Crystal record: SiGeC4P8 (P-43m)

SiGeC4P8 was modelled from SiC2N4 (Pn-3m) by replacing 50% of the Si by Ge in an ordered pattern, then replacing N by P.

Method
VASP relaxed the cell in PBE, with PBE PAW potentials (C, Si, P, Ge_d), a 520 eV cutoff, Gaussian smearing of 0.1 eV. A copy was also relaxed with the machine-learned potential PET-OMAD-S.

Computing times, on virtual CPUs of a shared server
Method | k-points | One run
PBE (VASP) | 4×4×4 | 2.9 min on 2 CPUs
HSE06 (VASP) | 2×2×2 | 4.9 min on 2 CPUs
PET-OMAD-S | n/a | under 1 s on 1 CPU
One run is the wall time to compute the 14-atom cell from scratch, at fixed geometry with those k-points, plus any analysis of its bands, orbitals and charges, which differs between methods.

A machine-learned potential finds that this structure, once disturbed, distorts and gains at least 618 meV per atom. The density of states is a broadened average over interpolated bands, and can be 20% or more from the value at the Fermi level itself. The formation energy's elemental references include diamond-cubic C and orthorhombic P.

Properties
Property | Method and value
Formation energy (eV/atom) | PBE gives 1.348, PET-OMAD-S gives 1.441
Volume per atom (Å³) | PBE gives 56.48, PET-OMAD-S gives 58.34
Density of states within 0.4 eV of E_F (states/eV per atom) | PBE gives 0.65

It has no band gap in PBE, and the states at the Fermi level are mainly P p.

Stability
At 0 K, PET-OMAD-S finds it unstable, with imaginary vibration at the zone centre (down to 217i cm⁻¹). In PBE it is unstable against its elements.

Structure
{"space_group": "P-43m (No. 215)", "abc_angstrom": [9.247, 9.247, 9.247], "angles": [90, 90, 90], "sites": [["C", "4e", 0.2362, 0.2362, 0.7638], ["P", "4e", 0.1342, 0.1342, 0.8658], ["P", "4e", 0.3369, 0.3369, 0.6631], ["Ge", "1b", 0.5, 0.5, 0.5], ["Si", "1a", 0, 0, 0]]}